Relaxed structures: W2Ti2S7Se

Biaxial strain was applied to W2Ti2S7Se in the (0001) plane. Positive strain is tensile. The atoms and the rest of the lattice relaxed, so that the only stress is the imposed one.

W2Ti2S7Se (P3m1), -1.5% biaxial strain in the (0001) plane, relaxed in r2SCAN+D3(BJ):
{"group": "P3m1", "cell": {"a": 3.205, "c": 24.757}, "sites": [["S", "1a", 0, 0, 0.0593], ["S", "1a", 0, 0, 0.5644], ["S", "1a", 0, 0, 0.6875], ["S", "1c", "2/3", "1/3", 0.316], ["S", "1c", "2/3", "1/3", 0.441], ["S", "1c", "2/3", "1/3", 0.8109], ["S", "1c", "2/3", "1/3", 0.9358], ["Se", "1a", 0, 0, 0.1882], ["Ti", "1c", "2/3", "1/3", 0.1189], ["Ti", "1c", "2/3", "1/3", 0.626], ["W", "1a", 0, 0, 0.3785], ["W", "1a", 0, 0, 0.8734]]}

W2Ti2S7Se (P3m1), -1.5% biaxial strain in the (0001) plane, relaxed in rVV10:
{"group": "P3m1", "cell": {"a": 3.25, "c": 24.935}, "sites": [["S", "1a", 0, 0, 0.0588], ["S", "1a", 0, 0, 0.5642], ["S", "1a", 0, 0, 0.6878], ["S", "1c", "2/3", "1/3", 0.3159], ["S", "1c", "2/3", "1/3", 0.4419], ["S", "1c", "2/3", "1/3", 0.8101], ["S", "1c", "2/3", "1/3", 0.9361], ["Se", "1a", 0, 0, 0.1888], ["Ti", "1c", "2/3", "1/3", 0.1183], ["Ti", "1c", "2/3", "1/3", 0.626], ["W", "1a", 0, 0, 0.379], ["W", "1a", 0, 0, 0.8731]]}

W2Ti2S7Se (P3m1), -1.5% biaxial strain in the (0001) plane, relaxed in HSE06+D3(BJ):
{"group": "P3m1", "cell": {"a": 3.158, "c": 23.886}, "sites": [["S", "1a", 0, 0, 0.0576], ["S", "1a", 0, 0, 0.5624], ["S", "1a", 0, 0, 0.6893], ["S", "1c", "2/3", "1/3", 0.3132], ["S", "1c", "2/3", "1/3", 0.4428], ["S", "1c", "2/3", "1/3", 0.8089], ["S", "1c", "2/3", "1/3", 0.9385], ["Se", "1a", 0, 0, 0.1904], ["Ti", "1c", "2/3", "1/3", 0.1193], ["Ti", "1c", "2/3", "1/3", 0.6258], ["W", "1a", 0, 0, 0.378], ["W", "1a", 0, 0, 0.8737]]}

W2Ti2S7Se (P3m1), +1.5% biaxial strain in the (0001) plane, relaxed in r2SCAN+D3(BJ):
{"group": "P3m1", "cell": {"a": 3.303, "c": 24.503}, "sites": [["S", "1a", 0, 0, 0.0599], ["S", "1a", 0, 0, 0.5647], ["S", "1a", 0, 0, 0.6871], ["S", "1c", "2/3", "1/3", 0.3166], ["S", "1c", "2/3", "1/3", 0.4403], ["S", "1c", "2/3", "1/3", 0.8115], ["S", "1c", "2/3", "1/3", 0.9352], ["Se", "1a", 0, 0, 0.1879], ["Ti", "1c", "2/3", "1/3", 0.1189], ["Ti", "1c", "2/3", "1/3", 0.6259], ["W", "1a", 0, 0, 0.3785], ["W", "1a", 0, 0, 0.8733]]}

W2Ti2S7Se (P3m1), +1.5% biaxial strain in the (0001) plane, relaxed in rVV10:
{"group": "P3m1", "cell": {"a": 3.349, "c": 24.619}, "sites": [["S", "1a", 0, 0, 0.0593], ["S", "1a", 0, 0, 0.5644], ["S", "1a", 0, 0, 0.6876], ["S", "1c", "2/3", "1/3", 0.3163], ["S", "1c", "2/3", "1/3", 0.4413], ["S", "1c", "2/3", "1/3", 0.8106], ["S", "1c", "2/3", "1/3", 0.9356], ["Se", "1a", 0, 0, 0.1886], ["Ti", "1c", "2/3", "1/3", 0.1183], ["Ti", "1c", "2/3", "1/3", 0.626], ["W", "1a", 0, 0, 0.3789], ["W", "1a", 0, 0, 0.8731]]}

W2Ti2S7Se (P3m1), +1.5% biaxial strain in the (0001) plane, relaxed in HSE06+D3(BJ):
{"group": "P3m1", "cell": {"a": 3.254, "c": 23.682}, "sites": [["S", "1a", 0, 0, 0.0583], ["S", "1a", 0, 0, 0.5629], ["S", "1a", 0, 0, 0.6889], ["S", "1c", "2/3", "1/3", 0.3139], ["S", "1c", "2/3", "1/3", 0.4419], ["S", "1c", "2/3", "1/3", 0.8097], ["S", "1c", "2/3", "1/3", 0.9376], ["Se", "1a", 0, 0, 0.1901], ["Ti", "1c", "2/3", "1/3", 0.1193], ["Ti", "1c", "2/3", "1/3", 0.6259], ["W", "1a", 0, 0, 0.3779], ["W", "1a", 0, 0, 0.8737]]}

W2Ti2S7Se (P3m1), +3% biaxial strain in the (0001) plane, relaxed in r2SCAN+D3(BJ):
{"group": "P3m1", "cell": {"a": 3.352, "c": 24.379}, "sites": [["S", "1a", 0, 0, 0.0602], ["S", "1a", 0, 0, 0.5649], ["S", "1a", 0, 0, 0.687], ["S", "1c", "2/3", "1/3", 0.3169], ["S", "1c", "2/3", "1/3", 0.4401], ["S", "1c", "2/3", "1/3", 0.8117], ["S", "1c", "2/3", "1/3", 0.9349], ["Se", "1a", 0, 0, 0.1878], ["Ti", "1c", "2/3", "1/3", 0.1189], ["Ti", "1c", "2/3", "1/3", 0.6259], ["W", "1a", 0, 0, 0.3785], ["W", "1a", 0, 0, 0.8733]]}

W2Ti2S7Se (P3m1), +3% biaxial strain in the (0001) plane, relaxed in rVV10:
{"group": "P3m1", "cell": {"a": 3.398, "c": 24.466}, "sites": [["S", "1a", 0, 0, 0.0596], ["S", "1a", 0, 0, 0.5645], ["S", "1a", 0, 0, 0.6875], ["S", "1c", "2/3", "1/3", 0.3165], ["S", "1c", "2/3", "1/3", 0.4411], ["S", "1c", "2/3", "1/3", 0.8108], ["S", "1c", "2/3", "1/3", 0.9354], ["Se", "1a", 0, 0, 0.1885], ["Ti", "1c", "2/3", "1/3", 0.1182], ["Ti", "1c", "2/3", "1/3", 0.626], ["W", "1a", 0, 0, 0.3788], ["W", "1a", 0, 0, 0.8731]]}

W2Ti2S7Se (P3m1), +3% biaxial strain in the (0001) plane, relaxed in HSE06+D3(BJ):
{"group": "P3m1", "cell": {"a": 3.302, "c": 23.575}, "sites": [["S", "1a", 0, 0, 0.0585], ["S", "1a", 0, 0, 0.563], ["S", "1a", 0, 0, 0.6886], ["S", "1c", "2/3", "1/3", 0.3143], ["S", "1c", "2/3", "1/3", 0.4417], ["S", "1c", "2/3", "1/3", 0.81], ["S", "1c", "2/3", "1/3", 0.9374], ["Se", "1a", 0, 0, 0.1898], ["Ti", "1c", "2/3", "1/3", 0.1191], ["Ti", "1c", "2/3", "1/3", 0.6258], ["W", "1a", 0, 0, 0.378], ["W", "1a", 0, 0, 0.8737]]}

W2Ti2S7Se (P3m1), +3% biaxial strain in the (0001) plane, other dimensions held, relaxed in r2SCAN+D3(BJ):
{"group": "P3m1", "cell": {"a": 3.352, "c": 24.628}, "sites": [["S", "1a", 0, 0, 0.0607], ["S", "1a", 0, 0, 0.5654], ["S", "1a", 0, 0, 0.6864], ["S", "1c", "2/3", "1/3", 0.3175], ["S", "1c", "2/3", "1/3", 0.4396], ["S", "1c", "2/3", "1/3", 0.8123], ["S", "1c", "2/3", "1/3", 0.9343], ["Se", "1a", 0, 0, 0.1871], ["Ti", "1c", "2/3", "1/3", 0.1188], ["Ti", "1c", "2/3", "1/3", 0.6259], ["W", "1a", 0, 0, 0.3786], ["W", "1a", 0, 0, 0.8733]]}

W2Ti2S7Se (P3m1), +3% biaxial strain in the (0001) plane, other dimensions held, relaxed in rVV10:
{"group": "P3m1", "cell": {"a": 3.398, "c": 24.772}, "sites": [["S", "1a", 0, 0, 0.0602], ["S", "1a", 0, 0, 0.5651], ["S", "1a", 0, 0, 0.6869], ["S", "1c", "2/3", "1/3", 0.3172], ["S", "1c", "2/3", "1/3", 0.4404], ["S", "1c", "2/3", "1/3", 0.8116], ["S", "1c", "2/3", "1/3", 0.9347], ["Se", "1a", 0, 0, 0.1877], ["Ti", "1c", "2/3", "1/3", 0.1182], ["Ti", "1c", "2/3", "1/3", 0.626], ["W", "1a", 0, 0, 0.3788], ["W", "1a", 0, 0, 0.8731]]}

W2Ti2S7Se (P3m1), +3% biaxial strain in the (0001) plane, other dimensions held, relaxed in HSE06+D3(BJ):
{"group": "P3m1", "cell": {"a": 3.302, "c": 23.796}, "sites": [["S", "1a", 0, 0, 0.059], ["S", "1a", 0, 0, 0.5635], ["S", "1a", 0, 0, 0.6881], ["S", "1c", "2/3", "1/3", 0.3148], ["S", "1c", "2/3", "1/3", 0.4411], ["S", "1c", "2/3", "1/3", 0.8106], ["S", "1c", "2/3", "1/3", 0.9369], ["Se", "1a", 0, 0, 0.1893], ["Ti", "1c", "2/3", "1/3", 0.1192], ["Ti", "1c", "2/3", "1/3", 0.6258], ["W", "1a", 0, 0, 0.3779], ["W", "1a", 0, 0, 0.8738]]}
